Relaxed structures: SiC

In SiC, one Si atom in 24 (site 2 of 3) was replaced by Ru or Ir. All runs used one cell of 48 atoms, in which the atoms and the lattice relaxed.

Ru substituting for Si (site 2 of 3) in SiC (P63mc), 1 in 24, relaxed in r2SCAN:
{"group": "P3m1", "cell": {"a": 6.178, "c": 15.171}, "sites": [["C", "1a", 0, 0, 0.034], ["C", "1a", 0, 0, 0.708], ["C", "1b", "1/3", "2/3", 0.3771], ["C", "1b", "1/3", "2/3", 0.874], ["C", "1c", "2/3", "1/3", 0.2081], ["C", "1c", "2/3", "1/3", 0.542], ["C", "3d", 0.0003, 0.5001, 0.7076], ["C", "3d", 0.1664, 0.3328, 0.5421], ["C", "3d", 0.1734, 0.3467, 0.2106], ["C", "3d", 0.3338, 0.1669, 0.3751], ["C", "3d", 0.3346, 0.1673, 0.8729], ["C", "3d", 0.5001, 0.0002, 0.0411], ["Ru", "1a", 0, 0, 0.1659], ["Si", "1a", 0, 0, 0.8327], ["Si", "1b", "1/3", "2/3", 0.5014], ["Si", "1b", "1/3", "2/3", 0.9994], ["Si", "1c", "2/3", "1/3", 0.3332], ["Si", "1c", "2/3", "1/3", 0.6666], ["Si", "3d", 0.0001, 0.5001, 0.8321], ["Si", "3d", 0.1665, 0.3329, 0.6666], ["Si", "3d", 0.1673, 0.3346, 0.3351], ["Si", "3d", 0.3337, 0.1668, 0.5003], ["Si", "3d", 0.3355, 0.1677, 0.998], ["Si", "3d", 0.5009, 0.0018, 0.166]]}

Ru substituting for Si (site 2 of 3) in SiC (P63mc), 1 in 24, relaxed in PBEsol:
{"group": "P3m1", "cell": {"a": 6.177, "c": 15.165}, "sites": [["C", "1a", 0, 0, 0.0347], ["C", "1a", 0, 0, 0.7081], ["C", "1b", "1/3", "2/3", 0.3769], ["C", "1b", "1/3", "2/3", 0.8741], ["C", "1c", "2/3", "1/3", 0.2082], ["C", "1c", "2/3", "1/3", 0.542], ["C", "3d", 0.0003, 0.5001, 0.7076], ["C", "3d", 0.1664, 0.3328, 0.542], ["C", "3d", 0.1724, 0.3449, 0.2104], ["C", "3d", 0.3339, 0.167, 0.3751], ["C", "3d", 0.3345, 0.1672, 0.873], ["C", "3d", 0.5001, 0.0002, 0.041], ["Ru", "1a", 0, 0, 0.1658], ["Si", "1a", 0, 0, 0.8328], ["Si", "1b", "1/3", "2/3", 0.5013], ["Si", "1b", "1/3", "2/3", 0.9995], ["Si", "1c", "2/3", "1/3", 0.3332], ["Si", "1c", "2/3", "1/3", 0.6666], ["Si", "3d", 0.0002, 0.5001, 0.8322], ["Si", "3d", 0.1665, 0.3329, 0.6666], ["Si", "3d", 0.1671, 0.3342, 0.335], ["Si", "3d", 0.3338, 0.1669, 0.5003], ["Si", "3d", 0.3356, 0.1678, 0.9981], ["Si", "3d", 0.5012, 0.0023, 0.1659]]}

Ru substituting for Si (site 2 of 3) in SiC (P63mc), 1 in 24, relaxed in HSE06:
{"group": "P3m1", "cell": {"a": 6.168, "c": 15.142}, "sites": [["C", "1a", 0, 0, 0.0345], ["C", "1a", 0, 0, 0.7081], ["C", "1b", "1/3", "2/3", 0.3771], ["C", "1b", "1/3", "2/3", 0.874], ["C", "1c", "2/3", "1/3", 0.2081], ["C", "1c", "2/3", "1/3", 0.5419], ["C", "3d", 0.0003, 0.5001, 0.7076], ["C", "3d", 0.1664, 0.3328, 0.542], ["C", "3d", 0.1729, 0.3457, 0.2105], ["C", "3d", 0.3338, 0.1669, 0.3751], ["C", "3d", 0.3345, 0.1673, 0.8729], ["C", "3d", 0.5001, 0.0003, 0.041], ["Ru", "1a", 0, 0, 0.1661], ["Si", "1a", 0, 0, 0.8328], ["Si", "1b", "1/3", "2/3", 0.5013], ["Si", "1b", "1/3", "2/3", 0.9994], ["Si", "1c", "2/3", "1/3", 0.3332], ["Si", "1c", "2/3", "1/3", 0.6666], ["Si", "3d", 0.0001, 0.5001, 0.8321], ["Si", "3d", 0.1665, 0.3329, 0.6666], ["Si", "3d", 0.1673, 0.3347, 0.3351], ["Si", "3d", 0.3337, 0.1668, 0.5003], ["Si", "3d", 0.3354, 0.1677, 0.998], ["Si", "3d", 0.5009, 0.0017, 0.166]]}

Ru substituting for Si (site 2 of 3) in SiC (P63mc), 1 in 24, relaxed in HSE12s:
{"group": "P3m1", "cell": {"a": 6.152, "c": 15.102}, "sites": [["C", "1a", 0, 0, 0.0344], ["C", "1a", 0, 0, 0.7081], ["C", "1b", "1/3", "2/3", 0.3771], ["C", "1b", "1/3", "2/3", 0.874], ["C", "1c", "2/3", "1/3", 0.2081], ["C", "1c", "2/3", "1/3", 0.5419], ["C", "3d", 0.0003, 0.5001, 0.7076], ["C", "3d", 0.1664, 0.3328, 0.542], ["C", "3d", 0.1729, 0.3459, 0.2105], ["C", "3d", 0.3338, 0.1669, 0.3751], ["C", "3d", 0.3345, 0.1673, 0.8729], ["C", "3d", 0.5001, 0.0003, 0.041], ["Ru", "1a", 0, 0, 0.1661], ["Si", "1a", 0, 0, 0.8328], ["Si", "1b", "1/3", "2/3", 0.5013], ["Si", "1b", "1/3", "2/3", 0.9994], ["Si", "1c", "2/3", "1/3", 0.3332], ["Si", "1c", "2/3", "1/3", 0.6666], ["Si", "3d", 0.0001, 0.5001, 0.8322], ["Si", "3d", 0.1665, 0.3329, 0.6666], ["Si", "3d", 0.1674, 0.3348, 0.3351], ["Si", "3d", 0.3337, 0.1668, 0.5003], ["Si", "3d", 0.3354, 0.1677, 0.998], ["Si", "3d", 0.5008, 0.0016, 0.1661]]}

Ir substituting for Si (site 2 of 3) in SiC (P63mc), 1 in 24, spin-polarized, relaxed in r2SCAN:
{"group": "P3m1", "cell": {"a": 6.182, "c": 15.172}, "sites": [["C", "1a", 0, 0, 0.0335], ["C", "1a", 0, 0, 0.7081], ["C", "1b", "1/3", "2/3", 0.3777], ["C", "1b", "1/3", "2/3", 0.8738], ["C", "1c", "2/3", "1/3", 0.2081], ["C", "1c", "2/3", "1/3", 0.5419], ["C", "3d", 0.0003, 0.5001, 0.7076], ["C", "3d", 0.1663, 0.3327, 0.5421], ["C", "3d", 0.1756, 0.3513, 0.2106], ["C", "3d", 0.3339, 0.1669, 0.375], ["C", "3d", 0.3346, 0.1673, 0.8729], ["C", "3d", 0.5001, 0.0002, 0.0408], ["Ir", "1a", 0, 0, 0.1675], ["Si", "1a", 0, 0, 0.8328], ["Si", "1b", "1/3", "2/3", 0.5018], ["Si", "1b", "1/3", "2/3", 0.9993], ["Si", "1c", "2/3", "1/3", 0.3331], ["Si", "1c", "2/3", "1/3", 0.6666], ["Si", "3d", 0, 0.5, 0.8321], ["Si", "3d", 0.1664, 0.3329, 0.6667], ["Si", "3d", 0.1676, 0.3352, 0.3353], ["Si", "3d", 0.3337, 0.1669, 0.5003], ["Si", "3d", 0.3357, 0.1679, 0.998], ["Si", "3d", 0.5012, 0.0024, 0.1654]]}

Ir substituting for Si (site 2 of 3) in SiC (P63mc), 1 in 24, spin-polarized, relaxed in PBEsol:
{"group": "P3m1", "cell": {"a": 6.181, "c": 15.167}, "sites": [["C", "1a", 0, 0, 0.034], ["C", "1a", 0, 0, 0.7082], ["C", "1b", "1/3", "2/3", 0.3775], ["C", "1b", "1/3", "2/3", 0.8739], ["C", "1c", "2/3", "1/3", 0.2082], ["C", "1c", "2/3", "1/3", 0.542], ["C", "3d", 0.0003, 0.5001, 0.7076], ["C", "3d", 0.1663, 0.3326, 0.5421], ["C", "3d", 0.1748, 0.3496, 0.2105], ["C", "3d", 0.334, 0.167, 0.375], ["C", "3d", 0.3345, 0.1673, 0.873], ["C", "3d", 0.5001, 0.0002, 0.0407], ["Ir", "1a", 0, 0, 0.1674], ["Si", "1a", 0, 0, 0.8329], ["Si", "1b", "1/3", "2/3", 0.5017], ["Si", "1b", "1/3", "2/3", 0.9993], ["Si", "1c", "2/3", "1/3", 0.3331], ["Si", "1c", "2/3", "1/3", 0.6667], ["Si", "3d", 0.0001, 0.5, 0.8322], ["Si", "3d", 0.1664, 0.3328, 0.6667], ["Si", "3d", 0.1674, 0.3347, 0.3352], ["Si", "3d", 0.3338, 0.1669, 0.5003], ["Si", "3d", 0.3358, 0.1679, 0.9981], ["Si", "3d", 0.5015, 0.003, 0.1653]]}

Ir substituting for Si (site 2 of 3) in SiC (P63mc), 1 in 24, spin-polarized, relaxed in HSE06:
{"group": "P3m1", "cell": {"a": 6.171, "c": 15.143}, "sites": [["C", "1a", 0, 0, 0.034], ["C", "1a", 0, 0, 0.7082], ["C", "1b", "1/3", "2/3", 0.3776], ["C", "1b", "1/3", "2/3", 0.8738], ["C", "1c", "2/3", "1/3", 0.2081], ["C", "1c", "2/3", "1/3", 0.5419], ["C", "3d", 0.0003, 0.5001, 0.7076], ["C", "3d", 0.1663, 0.3326, 0.5421], ["C", "3d", 0.1752, 0.3503, 0.2105], ["C", "3d", 0.3339, 0.167, 0.375], ["C", "3d", 0.3345, 0.1672, 0.873], ["C", "3d", 0.5001, 0.0002, 0.0407], ["Ir", "1a", 0, 0, 0.1676], ["Si", "1a", 0, 0, 0.8329], ["Si", "1b", "1/3", "2/3", 0.5017], ["Si", "1b", "1/3", "2/3", 0.9992], ["Si", "1c", "2/3", "1/3", 0.3331], ["Si", "1c", "2/3", "1/3", 0.6666], ["Si", "3d", 0, 0.5, 0.8322], ["Si", "3d", 0.1664, 0.3328, "2/3"], ["Si", "3d", 0.1676, 0.3352, 0.3353], ["Si", "3d", 0.3337, 0.1669, 0.5003], ["Si", "3d", 0.3357, 0.1678, 0.9981], ["Si", "3d", 0.5013, 0.0026, 0.1653]]}

Ir substituting for Si (site 2 of 3) in SiC (P63mc), 1 in 24, spin-polarized, relaxed in HSE12s:
{"group": "P3m1", "cell": {"a": 6.156, "c": 15.103}, "sites": [["C", "1a", 0, 0, 0.0339], ["C", "1a", 0, 0, 0.7082], ["C", "1b", "1/3", "2/3", 0.3777], ["C", "1b", "1/3", "2/3", 0.8738], ["C", "1c", "2/3", "1/3", 0.2081], ["C", "1c", "2/3", "1/3", 0.5419], ["C", "3d", 0.0003, 0.5001, 0.7076], ["C", "3d", 0.1663, 0.3326, 0.5421], ["C", "3d", 0.1753, 0.3506, 0.2105], ["C", "3d", 0.3339, 0.167, 0.375], ["C", "3d", 0.3345, 0.1672, 0.873], ["C", "3d", 0.5001, 0.0002, 0.0407], ["Ir", "1a", 0, 0, 0.1676], ["Si", "1a", 0, 0, 0.8329], ["Si", "1b", "1/3", "2/3", 0.5018], ["Si", "1b", "1/3", "2/3", 0.9992], ["Si", "1c", "2/3", "1/3", 0.3331], ["Si", "1c", "2/3", "1/3", 0.6666], ["Si", "3d", 0, 0.5, 0.8322], ["Si", "3d", 0.1664, 0.3328, "2/3"], ["Si", "3d", 0.1676, 0.3353, 0.3353], ["Si", "3d", 0.3337, 0.1669, 0.5003], ["Si", "3d", 0.3357, 0.1678, 0.998], ["Si", "3d", 0.5013, 0.0026, 0.1653]]}
